HoNi2Sn2 (P4/nmm)

The starting structure is that of YCu2Sn2 (P4/nmm), with Y replaced by Ho, and Cu replaced by Ni.

VASP relaxed the atoms and the lattice in PBE, with PBE PAW potentials (Ni_pv, Sn_d, Ho_3), a 520 eV cutoff, Gaussian smearing of 0.1 eV and 6×6×3 k-points along the computed cell's own vectors. The spins are collinear and spin–orbit coupling is left out, so no moment has an orbital part. An atom's moment is the part within a sphere round it, so the atoms' moments needn't add up to the cell's.

Computing times, on virtual CPUs of a shared Intel Xeon server
Method | k-points | Work | Runs | Total CPU time
PBE (VASP) | 6×6×3 | 1 cell of 10 atoms, relaxed | 6 | 2.5 h
A total includes any relaxation, mostly from another method's geometry, and further runs for band edges, spin states, other properties or references, whose cells and meshes can differ.

A machine-learned potential finds that the relaxed structure, once disturbed, distorts and gains about 8 meV per atom or more. The 4f electrons of Ho are frozen in the core, as in Ho³⁺, so no computed moment includes theirs. By Hund's rules the free ion has 10 μB, from spin and orbit together, and a crystal's field can lower that. The PBE formation energy is against the pure elements, each relaxed by the same method, and has no fitted corrections. In a test on known compounds, such values lay typically 0.05 eV per atom from measured enthalpies, and over 0.18 in one case of ten. It doesn't show whether the crystal is stable against other compounds.

The crystal is tetragonal, P4/nmm (No. 129, origin choice 1), with a = 4.352 Å, c = 10.197 Å. These and the sites are of the conventional cell, and the computed one has 10 atoms.

Element | Site | Position | Spin moment in PBE, without the 4f electrons of Ho (μB)
Ni | 2a | 0, 0, 0 | 0.00
Ni | 2c | 1/2, 0, 0.3682 | 0.00
Sn | 2b | 0, 0, 1/2 | 0.00
Sn | 2c | 1/2, 0, 0.1273 | 0.00
Ho | 2c | 0, 1/2, 0.2343 | 0.00

Property | Method and value
Net spin moment of the 10-atom cell, without the 4f electrons of Ho | PBE gives 0.00 μB
Formation energy | PBE gives −0.468 eV/atom
Volume | PBE gives 19.31 Å³ per atom

In PBE the state given has no atom with a moment of 0.1 μB or more, and no gap or one of under 0.1 eV. Its spins started with sizes of 1.5 μB on Ni. The crystal was first relaxed from a start with parallel spins, and two other patterns of signs were then tried at that geometry. Both ended with much the same moments as the first. An order that wasn't tried may lie lower. The relaxation kept the symmetry of the atoms and their starting spins. Any distortions of under 0.02 Å were then averaged out.